Relaxed structures: Na3HoCl6

Films of Na3HoCl6 with (001) faces were cut to different thicknesses. Each has the bulk's composition, and bare surfaces. The in-plane lattice was held at the bulk's, and all atoms relaxed.

Na3HoCl6 (P21/c), spin-polarized, relaxed in PBEsol:
{"group": "P2_1/c", "cell": {"a": 6.765, "b": 7.238, "c": 12.01, "beta": 123.14}, "sites": [["Cl", "4e", 0.1209, 0.6809, 0.9354], ["Cl", "4e", 0.2466, 0.1982, 0.9176], ["Cl", "4e", 0.4041, 0.5661, 0.7608], ["Ho", "2d", 0.5, 0, 0.5], ["Na", "2a", 0, 0, 0], ["Na", "4e", 0.2082, 0.5816, 0.2384]]}

The (001) surface of Na3HoCl6 (P21/c), 5.0 Å film, spin-polarized, relaxed in PBEsol:
10
Lattice="6.7651 0 0 0 7.2375 0 0 0 17.8108" pbc="T T F"
Cl 2.201 3.071 6.578
Na 6.591 4.039 7.035
Cl 4.568 5.6 7.816
Cl 5.289 2.161 8.413
Na 6.563 0 8.905
Ho 3.18 3.619 8.905
Cl 1.072 5.076 9.398
Cl 1.792 1.637 9.994
Na 6.535 3.198 10.776
Cl 4.16 4.166 11.233

The (001) surface of Na3HoCl6 (P21/c), 10.1 Å film, spin-polarized, relaxed in PBEsol:
20
Lattice="6.7651 0 0 0 7.2375 0 0 0 22.8388" pbc="T T F"
Cl 2.288 2.82 6.466
Na 6.724 3.974 6.895
Cl 4.599 5.513 7.445
Cl 5.488 2.166 8.501
Ho 3.299 3.599 8.658
Cl 1.193 5.134 9.093
Na 5.817 6.861 9.531
Cl 2.162 1.749 10.129
Na 0.026 3.288 10.89
Cl 4.32 4.703 10.897
Cl 5.322 1.084 11.942
Na 2.851 6.907 11.949
Cl 0.715 5.367 12.709
Na 3.825 3.242 13.308
Cl 1.684 1.515 13.746
Ho 6.344 7.217 14.181
Cl 4.155 5.784 14.338
Cl 5.043 1.895 15.394
Na 2.918 0.356 15.944
Cl 0.589 6.438 16.373

The (001) surface of Na3HoCl6 (P21/c), 20.1 Å film, spin-polarized, relaxed in PBEsol:
40
Lattice="6.7651 0 0 0 7.2375 0 0 0 32.8948" pbc="T T F"
Cl 2.192 3.179 6.408
Na 6.6 4.159 6.983
Cl 4.504 5.634 7.819
Cl 5.345 2.188 8.232
Ho 3.198 3.539 8.726
Na 6.333 7.174 9.167
Cl 1.1 5.005 9.382
Cl 1.892 1.487 9.751
Na 6.69 3.101 11.164
Cl 4.084 4.163 11.162
Na 2.852 6.67 11.505
Cl 5.422 0.59 11.615
Cl 0.853 5.099 13.001
Cl 1.836 1.305 13.316
Na 3.092 3.626 13.835
Ho 6.451 0.017 13.963
Cl 4.325 5.905 14.565
Cl 5.271 2.19 14.807
Na 3.228 0.589 16.279
Cl 0.614 6.755 16.353
Cl 2.06 3.137 16.542
Na 6.211 4.208 16.616
Cl 4.169 5.809 18.088
Cl 5.114 2.286 18.33
Ho 2.989 3.636 18.932
Na 6.348 0.007 19.06
Cl 0.839 4.924 19.579
Cl 1.822 1.481 19.893
Cl 4.017 4.209 21.28
Na 6.588 3.052 21.39
Cl 5.356 0.545 21.733
Na 2.75 6.72 21.73
Cl 0.783 5.106 23.143
Cl 1.575 1.386 23.513
Na 3.107 3.555 23.727
Ho 6.241 7.157 24.169
Cl 4.095 5.807 24.662
Cl 4.936 2.016 25.075
Na 2.84 0.54 25.912
Cl 0.482 6.798 26.487
